Relaxed structures: Cu3S2

In Cu3S2, a fraction x of the S atoms was replaced by Se. Every composition used one cell of 10 atoms with 4 of these sites, and the atoms and the lattice relaxed.

Cu3S2 (R32), relaxed in vdW-DF3-opt2 (Quantum ESPRESSO):
{"group": "R32", "cell": {"a": 5.926, "c": 7.343}, "sites": [["Cu", "9d", 0, 0.7453, 0], ["S", "6c", 0, 0, 0.258]]}

Cu3S2 (R32), relaxed in r2SCAN+SOC (our DFT code):
{"group": "R32", "cell": {"a": 5.927, "c": 7.447}, "sites": [["Cu", "9d", 0, 0.741, 0], ["S", "6c", 0, 0, 0.2499]]}

Cu3S2 (R32), relaxed in LDA (SIESTA):
{"group": "R32", "cell": {"a": 5.861, "c": 7.116}, "sites": [["Cu", "9d", 0, 0.7482, 0], ["S", "6c", 0, 0, 0.2638]]}

Cu6SeS3 (R3), relaxed in PBEsol (our DFT code):
{"group": "R3", "cell": {"a": 5.972, "c": 14.511}, "sites": [["Cu", "9b", 0.0023, 0.2592, 0.0007], ["Cu", "9b", 0.0968, 0.4092, 0.168], ["S", "3a", 0, 0, 0.1268], ["S", "3a", 0, 0, 0.3715], ["S", "3a", 0, 0, 0.6307], ["Se", "3a", 0, 0, 0.8649]]}

Cu6SeS3 (R3), relaxed in vdW-DF3-opt2 (Quantum ESPRESSO):
{"group": "R3", "cell": {"a": 6.02, "c": 14.601}, "sites": [["Cu", "9b", 0.0212, 0.2568, 0.4985], ["Cu", "9b", 0.0778, 0.4084, 0.6662], ["S", "3a", 0, 0, 0.368], ["S", "3a", 0, 0, 0.6297], ["S", "3a", 0, 0, 0.872], ["Se", "3a", 0, 0, 0.1362]]}

Cu3SeS (R3), relaxed in r2SCAN (our DFT code):
{"group": "R3", "cell": {"a": 6.098, "c": 7.402}, "sites": [["Cu", "9b", 0.0173, 0.7572, 0.0037], ["S", "3a", 0, 0, 0.2541], ["Se", "3a", 0, 0, 0.7349]]}

Cu3SeS (R3), relaxed in PBEsol (our DFT code):
{"group": "R3", "cell": {"a": 6.057, "c": 7.223}, "sites": [["Cu", "9b", 0.0177, 0.7603, 0.004], ["S", "3a", 0, 0, 0.2601], ["Se", "3a", 0, 0, 0.7278]]}

Cu3SeS (R3), relaxed in vdW-DF3-opt2 (Quantum ESPRESSO):
{"group": "R3", "cell": {"a": 6.103, "c": 7.281}, "sites": [["Cu", "9b", 0.0176, 0.7611, 0.0039], ["S", "3a", 0, 0, 0.2623], ["Se", "3a", 0, 0, 0.7261]]}

Cu3SeS (R3), relaxed in r2SCAN+SOC (our DFT code):
{"group": "R3", "cell": {"a": 6.097, "c": 7.408}, "sites": [["Cu", "9b", 0.0174, 0.7572, 0.0037], ["S", "3a", 0, 0, 0.2537], ["Se", "3a", 0, 0, 0.7351]]}

Cu3SeS (R3), relaxed in HSE06 (our DFT code):
{"group": "R3", "cell": {"a": 6.194, "c": 7.325}, "sites": [["Cu", "9b", 0.0173, 0.7564, 0.0043], ["S", "3a", 0, 0, 0.2524], ["Se", "3a", 0, 0, 0.7349]]}

Cu3SeS (R3), relaxed in LDA (SIESTA):
{"group": "R3", "cell": {"a": 6.028, "c": 7.105}, "sites": [["Cu", "9b", 0.0208, 0.7648, 0.005], ["S", "3a", 0, 0, 0.2651], ["Se", "3a", 0, 0, 0.7198]]}

Cu6Se3S (R3), relaxed in PBEsol (our DFT code):
{"group": "R3", "cell": {"a": 6.146, "c": 14.459}, "sites": [["Cu", "9b", 0.0189, 0.2619, 0.4989], ["Cu", "9b", 0.0927, 0.424, 0.6658], ["S", "3a", 0, 0, 0.8701], ["Se", "3a", 0, 0, 0.138], ["Se", "3a", 0, 0, 0.3639], ["Se", "3a", 0, 0, 0.634]]}

Cu6Se3S (R3), relaxed in vdW-DF3-opt2 (Quantum ESPRESSO):
{"group": "R3", "cell": {"a": 6.191, "c": 14.582}, "sites": [["Cu", "9b", 0.019, 0.261, 0.4988], ["Cu", "9b", 0.0935, 0.4246, 0.6659], ["S", "3a", 0, 0, 0.8691], ["Se", "3a", 0, 0, 0.1387], ["Se", "3a", 0, 0, 0.3632], ["Se", "3a", 0, 0, 0.6348]]}

Cu3Se2 (R32), relaxed in vdW-DF3-opt2 (Quantum ESPRESSO):
{"group": "R32", "cell": {"a": 6.262, "c": 7.326}, "sites": [["Cu", "9d", 0, 0.7569, 0], ["Se", "6c", 0, 0, 0.2742]]}
